Relaxed structures: La3YIn4

A uniaxial stress strained La3YIn4 along [100]. Positive strain is tensile. The atoms and the rest of the lattice relaxed, so that the only stress is the imposed one.

La3YIn4 (P4/mmm), +1.5% uniaxial strain along [100], relaxed in r2SCAN (VASP):
{"group": "Pmmm", "cell": {"a": 3.86, "b": 3.94, "c": 15.714}, "sites": [["In", "2t", 0.5, 0.5, 0.1292], ["In", "2t", 0.5, 0.5, 0.39], ["La", "1a", 0, 0, 0], ["La", "2q", 0, 0, 0.2581], ["Y", "1c", 0, 0, 0.5]]}

La3YIn4 (P4/mmm), +1.5% uniaxial strain along [100], relaxed in PBEsol (VASP):
{"group": "Pmmm", "cell": {"a": 3.797, "b": 3.873, "c": 15.509}, "sites": [["In", "2t", 0.5, 0.5, 0.1288], ["In", "2t", 0.5, 0.5, 0.3891], ["La", "1a", 0, 0, 0], ["La", "2q", 0, 0, 0.2577], ["Y", "1c", 0, 0, 0.5]]}

La3YIn4 (P4/mmm), +3% uniaxial strain along [100], relaxed in r2SCAN (VASP):
{"group": "Pmmm", "cell": {"a": 3.838, "b": 3.998, "c": 15.588}, "sites": [["In", "2t", 0.5, 0.5, 0.1289], ["In", "2t", 0.5, 0.5, 0.39], ["La", "1a", 0, 0, 0], ["La", "2q", 0, 0, 0.2577], ["Y", "1c", 0, 0, 0.5]]}

La3YIn4 (P4/mmm), +3% uniaxial strain along [100], relaxed in PBEsol (VASP):
{"group": "Pmmm", "cell": {"a": 3.778, "b": 3.93, "c": 15.382}, "sites": [["In", "2t", 0.5, 0.5, 0.1284], ["In", "2t", 0.5, 0.5, 0.3889], ["La", "1a", 0, 0, 0], ["La", "2q", 0, 0, 0.2573], ["Y", "1c", 0, 0, 0.5]]}

La3YIn4 (P4/mmm), +4.5% uniaxial strain along [100], relaxed in r2SCAN (VASP):
{"group": "Pmmm", "cell": {"a": 3.81, "b": 4.056, "c": 15.466}, "sites": [["In", "2t", 0.5, 0.5, 0.1286], ["In", "2t", 0.5, 0.5, 0.3899], ["La", "1a", 0, 0, 0], ["La", "2q", 0, 0, 0.2574], ["Y", "1c", 0, 0, 0.5]]}

La3YIn4 (P4/mmm), +4.5% uniaxial strain along [100], relaxed in PBEsol (VASP):
{"group": "Pmmm", "cell": {"a": 3.751, "b": 3.988, "c": 15.264}, "sites": [["In", "2t", 0.5, 0.5, 0.1281], ["In", "2t", 0.5, 0.5, 0.3887], ["La", "1a", 0, 0, 0], ["La", "2q", 0, 0, 0.2569], ["Y", "1c", 0, 0, 0.5]]}

La3YIn4 (P4/mmm), +4.5% uniaxial strain along [100], other dimensions held, relaxed in r2SCAN (VASP):
{"group": "Pmmm", "cell": {"a": 3.882, "b": 4.056, "c": 15.823}, "sites": [["In", "2t", 0.5, 0.5, 0.1291], ["In", "2t", 0.5, 0.5, 0.3905], ["La", "1a", 0, 0, 0], ["La", "2q", 0, 0, 0.2581], ["Y", "1c", 0, 0, 0.5]]}

La3YIn4 (P4/mmm), +4.5% uniaxial strain along [100], other dimensions held, relaxed in PBEsol (VASP):
{"group": "Pmmm", "cell": {"a": 3.816, "b": 3.988, "c": 15.634}, "sites": [["In", "2t", 0.5, 0.5, 0.1288], ["In", "2t", 0.5, 0.5, 0.3894], ["La", "1a", 0, 0, 0], ["La", "2q", 0, 0, 0.2578], ["Y", "1c", 0, 0, 0.5]]}
